Relaxed structures: VW3O8

A uniaxial stress strained VW3O8 along [001]. Positive strain is tensile. Indices refer to the conventional cell of the ordered crystal (Immm). The atoms and the rest of the lattice relaxed, so that the only stress is the imposed one.

VW3O8 (Immm), -1.2% uniaxial strain along [001], spin-polarized, relaxed in r2SCAN (VASP):
{"group": "Immm", "cell": {"a": 5.688, "b": 6.774, "c": 6.809}, "sites": [["O", "4g", 0, 0.2021, 0], ["O", "4h", 0, 0.2775, 0.5], ["O", "8m", 0.2382, 0.5, 0.2123], ["V", "2c", 0, 0, 0.5], ["W", "2d", 0, 0.5, 0], ["W", "4e", 0.2241, 0.5, 0.5]]}

VW3O8 (Immm), -2.4% uniaxial strain along [001], spin-polarized, relaxed in r2SCAN (VASP):
{"group": "Immm", "cell": {"a": 5.728, "b": 6.691, "c": 6.801}, "sites": [["O", "4g", 0, 0.2005, 0], ["O", "4h", 0, 0.2776, 0.5], ["O", "8m", 0.2378, 0.5, 0.212], ["V", "2c", 0, 0, 0.5], ["W", "2d", 0, 0.5, 0], ["W", "4e", 0.224, 0.5, 0.5]]}

VW3O8 (Immm), -2.4% uniaxial strain along [001], spin-polarized, relaxed in PBEsol (VASP):
{"group": "Immm", "cell": {"a": 5.581, "b": 6.692, "c": 6.826}, "sites": [["O", "4g", 0, 0.2045, 0], ["O", "4h", 0, 0.2742, 0.5], ["O", "8m", 0.2435, 0.5, 0.2112], ["V", "2c", 0, 0, 0.5], ["W", "2d", 0, 0.5, 0], ["W", "4e", 0.2262, 0.5, 0.5]]}

VW3O8 (Immm), -3.6% uniaxial strain along [001], spin-polarized, relaxed in r2SCAN (VASP):
{"group": "Immm", "cell": {"a": 5.775, "b": 6.609, "c": 6.791}, "sites": [["O", "4g", 0, 0.1987, 0], ["O", "4h", 0, 0.278, 0.5], ["O", "8m", 0.2373, 0.5, 0.2117], ["V", "2c", 0, 0, 0.5], ["W", "2d", 0, 0.5, 0], ["W", "4e", 0.224, 0.5, 0.5]]}

VW3O8 (Immm), -3.6% uniaxial strain along [001], spin-polarized, relaxed in PBEsol (VASP):
{"group": "Immm", "cell": {"a": 5.628, "b": 6.61, "c": 6.818}, "sites": [["O", "4g", 0, 0.2023, 0], ["O", "4h", 0, 0.2745, 0.5], ["O", "8m", 0.2428, 0.5, 0.2106], ["V", "2c", 0, 0, 0.5], ["W", "2d", 0, 0.5, 0], ["W", "4e", 0.2256, 0.5, 0.5]]}

VW3O8 (Immm), -3.6% uniaxial strain along [001], other dimensions held, spin-polarized, relaxed in r2SCAN (VASP):
{"group": "Immm", "cell": {"a": 5.652, "b": 6.609, "c": 6.816}, "sites": [["O", "4g", 0, 0.2015, 0], ["O", "4h", 0, 0.2763, 0.5], ["O", "8m", 0.24, 0.5, 0.2127], ["V", "2c", 0, 0, 0.5], ["W", "2d", 0, 0.5, 0], ["W", "4e", 0.2245, 0.5, 0.5]]}

VW3O8 (Immm), -3.6% uniaxial strain along [001], other dimensions held, spin-polarized, relaxed in PBEsol (VASP):
{"group": "Immm", "cell": {"a": 5.499, "b": 6.61, "c": 6.842}, "sites": [["O", "4g", 0, 0.2055, 0], ["O", "4h", 0, 0.2728, 0.5], ["O", "8m", 0.2452, 0.5, 0.2124], ["V", "2c", 0, 0, 0.5], ["W", "2d", 0, 0.5, 0], ["W", "4e", 0.2271, 0.5, 0.5]]}
